Relaxed structures: CoPt

A uniaxial stress strained CoPt along [001]. Positive strain is tensile. The atoms and the rest of the lattice relaxed, so that the only stress is the imposed one.

CoPt (P4/mmm), spin-polarized, relaxed in optB88-vdW (VASP):
{"group": "P4/mmm", "cell": {"a": 2.694, "c": 3.716}, "sites": [["Co", "1a", 0, 0, 0], ["Pt", "1d", 0.5, 0.5, 0.5]]}

CoPt (P4/mmm), -0.5% uniaxial strain along [001], spin-polarized, relaxed in PBEsol (our DFT code):
{"group": "P4/mmm", "cell": {"a": 2.66, "c": 3.651}, "sites": [["Co", "1a", 0, 0, 0], ["Pt", "1d", 0.5, 0.5, 0.5]]}

CoPt (P4/mmm), -0.5% uniaxial strain along [001], spin-polarized, relaxed in optB88-vdW (VASP):
{"group": "P4/mmm", "cell": {"a": 2.699, "c": 3.697}, "sites": [["Co", "1a", 0, 0, 0], ["Pt", "1d", 0.5, 0.5, 0.5]]}

CoPt (P4/mmm), -0.5% uniaxial strain along [001], spin-polarized, relaxed in r2SCAN (our DFT code):
{"group": "P4/mmm", "cell": {"a": 2.679, "c": 3.712}, "sites": [["Co", "1a", 0, 0, 0], ["Pt", "1d", 0.5, 0.5, 0.5]]}

CoPt (P4/mmm), +0.5% uniaxial strain along [001], spin-polarized, relaxed in PBEsol (our DFT code):
{"group": "P4/mmm", "cell": {"a": 2.652, "c": 3.687}, "sites": [["Co", "1a", 0, 0, 0], ["Pt", "1d", 0.5, 0.5, 0.5]]}

CoPt (P4/mmm), +0.5% uniaxial strain along [001], spin-polarized, relaxed in optB88-vdW (VASP):
{"group": "P4/mmm", "cell": {"a": 2.69, "c": 3.734}, "sites": [["Co", "1a", 0, 0, 0], ["Pt", "1d", 0.5, 0.5, 0.5]]}

CoPt (P4/mmm), +0.5% uniaxial strain along [001], spin-polarized, relaxed in r2SCAN (our DFT code):
{"group": "P4/mmm", "cell": {"a": 2.672, "c": 3.749}, "sites": [["Co", "1a", 0, 0, 0], ["Pt", "1d", 0.5, 0.5, 0.5]]}

CoPt (P4/mmm), +1% uniaxial strain along [001], spin-polarized, relaxed in PBEsol (our DFT code):
{"group": "P4/mmm", "cell": {"a": 2.648, "c": 3.706}, "sites": [["Co", "1a", 0, 0, 0], ["Pt", "1d", 0.5, 0.5, 0.5]]}

CoPt (P4/mmm), +1% uniaxial strain along [001], spin-polarized, relaxed in optB88-vdW (VASP):
{"group": "P4/mmm", "cell": {"a": 2.686, "c": 3.753}, "sites": [["Co", "1a", 0, 0, 0], ["Pt", "1d", 0.5, 0.5, 0.5]]}

CoPt (P4/mmm), +1% uniaxial strain along [001], other dimensions held, spin-polarized, relaxed in PBEsol (our DFT code):
{"group": "P4/mmm", "cell": {"a": 2.656, "c": 3.706}, "sites": [["Co", "1a", 0, 0, 0], ["Pt", "1d", 0.5, 0.5, 0.5]]}

CoPt (P4/mmm), +1% uniaxial strain along [001], other dimensions held, spin-polarized, relaxed in optB88-vdW (VASP):
{"group": "P4/mmm", "cell": {"a": 2.694, "c": 3.753}, "sites": [["Co", "1a", 0, 0, 0], ["Pt", "1d", 0.5, 0.5, 0.5]]}

CoPt (P4/mmm), +1% uniaxial strain along [001], other dimensions held, spin-polarized, relaxed in r2SCAN (our DFT code):
{"group": "P4/mmm", "cell": {"a": 2.675, "c": 3.768}, "sites": [["Co", "1a", 0, 0, 0], ["Pt", "1d", 0.5, 0.5, 0.5]]}
